Relaxed structures: CaHfRu4Ge4

Shear strain was applied to CaHfRu4Ge4 between [001] and [010]. The strain is the decrease of the right angle between them, in hundredths of a radian. Indices refer to the conventional cell of the ordered crystal (C2/m). On the tetragonal axes of the simpler crystal in which Ca and Hf aren't told apart, [001] is of the type <100> and [010] is of the type <100>. Only the atoms relaxed in the strained cells.

CaHfRu4Ge4 (C2/m), +1.2% shear strain between [001] and [010], relaxed in PBE (GPAW):
{"group": "P-1", "cell": {"a": 4.225, "b": 5.713, "c": 8.273, "alpha": 97.09, "beta": 104.25, "gamma": 111.42}, "sites": [["Ca", "1a", 0, 0, 0], ["Ge", "2i", 0.1895, 0.5633, 0.8153], ["Ge", "2i", 0.32, 0.9507, 0.6882], ["Hf", "1h", 0.5, 0.5, 0.5], ["Ru", "2i", 0.1216, 0.862, 0.3818], ["Ru", "2i", 0.3729, 0.6158, 0.1302]]}

CaHfRu4Ge4 (C2/m), +2.4% shear strain between [001] and [010], relaxed in PBE (GPAW):
{"group": "P-1", "cell": {"a": 4.225, "b": 5.704, "c": 8.254, "alpha": 97.39, "beta": 103.74, "gamma": 111.19}, "sites": [["Ca", "1a", 0, 0, 0], ["Ge", "2i", 0.1897, 0.5633, 0.8153], ["Ge", "2i", 0.3205, 0.9506, 0.6882], ["Hf", "1h", 0.5, 0.5, 0.5], ["Ru", "2i", 0.1213, 0.862, 0.3818], ["Ru", "2i", 0.3729, 0.6158, 0.1301]]}

CaHfRu4Ge4 (C2/m), +3.6% shear strain between [001] and [010], relaxed in PBE (GPAW):
{"group": "P-1", "cell": {"a": 4.226, "b": 5.695, "c": 8.235, "alpha": 97.68, "beta": 103.22, "gamma": 110.95}, "sites": [["Ca", "1a", 0, 0, 0], ["Ge", "2i", 0.1899, 0.5633, 0.8153], ["Ge", "2i", 0.3211, 0.9506, 0.6882], ["Hf", "1h", 0.5, 0.5, 0.5], ["Ru", "2i", 0.1209, 0.862, 0.3818], ["Ru", "2i", 0.3728, 0.6157, 0.1301]]}
